Crystal record: Cr2O3S3 (Cmmm)

This crystal was derived from Mo2O3S3 (C2/m; itself made from WO3 by substitution) by replacing Mo by Cr.

VASP relaxed the cell in PBEsol, with PBE PAW potentials (O, S, Cr_pv), a 520 eV cutoff, Gaussian smearing of 0.1 eV. A copy was also relaxed with the machine-learned potential CHGNet 0.3.0.

Computing times, on virtual CPUs of a shared server
Method | k-points | One run
PBEsol (VASP) | 6×6×9 | 2 min on 2 CPUs
CHGNet 0.3.0 | n/a | under 1 s on 1 CPU
One run is the wall time to compute the 8-atom cell from scratch, at fixed geometry with those k-points, plus any analysis of its bands, orbitals and charges, which differs between methods.

A machine-learned potential finds that this structure, once disturbed, distorts and gains at least 538 meV per atom. The properties listed below are for a state with no moment on Cr. The formation energy's elemental references include the S8 molecule. The density of states is a broadened average over interpolated bands, and can be 20% or more from the value at the Fermi level itself.

Property | PBEsol | CHGNet 0.3.0
Formation energy (eV/atom) | −0.730 | n/a
Volume per atom (Å³) | 16.07 | 16.85
Density of states at E_F (states/eV per atom) | 0.45 | n/a
Highest phonon at Γ (cm⁻¹) | n/a | 473

It has no band gap in PBEsol, and the states at the Fermi level are mainly Cr d and S p. Local-orbital PBEsol in the program SIESTA disagrees on the highest TO phonon at Γ, giving 813 cm⁻¹.

At 0 K, local-orbital PBEsol in the program SIESTA finds it unstable, with imaginary vibration at the zone centre (down to 156i cm⁻¹).

The crystal is orthorhombic (Cmmm). Its primitive cell in extended XYZ format, in Å:
8
Lattice="4.1965 -4.407 0.0008 4.1965 4.407 0.0008 -0.0007 0 3.4753" pbc="T T T"
O 2.405 0 1.738
O 5.988 0 1.739
O 4.197 0 0.001
S 2.098 2.203 0
S 0 0 0
S 2.098 -2.203 0
Cr 2.483 0 0
Cr 5.91 0 0.001